Crystal record: SrLaNiO4 (Cmcm)

The starting structure is Materials Project mp-1218178.

VASP relaxed the atoms and the lattice in PBE+U, with PBE PAW potentials (O, Ni_pv, Sr_sv, La), a 520 eV cutoff, Gaussian smearing of 0.05 eV, U = 6.2 eV on Ni d and 5×5×4 k-points along the computed cell's own vectors. r2SCAN was run once at that geometry, with no U, from the same starting spins. The spins are collinear and spin–orbit coupling is left out, so no moment has an orbital part. An atom's moment is the part within a sphere round it, so the atoms' moments needn't add up to the cell's. In a test, such moments on V to Ni lay typically 0.2 to 0.4 μB from measured ordered moments. In a test, a search of spin orders like the one below ended with antiparallel spins for three in four known antiferromagnets, and with parallel ones for seven in eight ferromagnets.

Computing times, on virtual CPUs of a shared server
Method | k-points | Work | Runs | Total CPU time
PBE+U (VASP) | 5×5×4 | 1 cell of 14 atoms, relaxed | 12 | 8.4 h
r2SCAN (VASP) | 5×5×4 | 1 cell of 14 atoms, fixed geometry | 1 | 57 min
A total includes any relaxation, mostly from another method's geometry, and further runs for band edges, spin states, other properties or references, whose cells and meshes can differ.

In a metal, r2SCAN tends to overstate moments. The PBE+U formation energy is against the pure elements, each relaxed by the same method but with no U on Ni. It includes the fitted corrections of Wang et al. (2021) that the Materials Project uses: −0.687 eV for each O and −2.541 eV for each Ni. In a test on known compounds, such values lay typically 0.05 eV per atom from measured enthalpies, and over 0.18 in one case of ten. It doesn't show whether the crystal is stable against other compounds.

Property | Method and value
Net spin moment of the 14-atom cell | PBE+U gives 2.00 μB, r2SCAN gives 2.00 μB
Formation energy | PBE+U gives −2.675 eV/atom
Volume | PBE+U gives 13.33 Å³ per atom

In PBE+U the state given has parallel spins, and no gap or one of under 0.1 eV. Its spins started with sizes of 1 μB on Ni. The crystal was first relaxed from a start with parallel spins, and two other patterns of signs were then tried at that geometry. The first state is the one given. The nearest other had antiparallel spins that cancel, and lay 12 meV per atom of Ni above it. An order that wasn't tried may lie lower. The relaxation kept the symmetry of the atoms and their starting spins. Any distortions of under 0.02 Å were then averaged out.

The crystal is orthorhombic, Cmcm (No. 63), with a = 5.444 Å, b = 12.523 Å, c = 5.475 Å. These and the sites are of the conventional cell, and the computed one has 14 atoms.

Element | Site | Position | Spin moment in PBE+U (μB) | Spin moment in r2SCAN (μB)
O | 4c | 0, 0.0763, 3/4 | −0.04 | 0.00
O | 4c | 0, 0.5885, 1/4 | −0.11 | −0.01
O | 8d | 1/4, 1/4, 0 | −0.11 | −0.02
Ni | 4c | 0, 0.7498, 1/4 | 1.41 | 1.05
Sr | 4c | 0, 0.3930, 1/4 | 0.00 | 0.00
La | 4c | 0, 0.1137, 1/4 | 0.01 | 0.00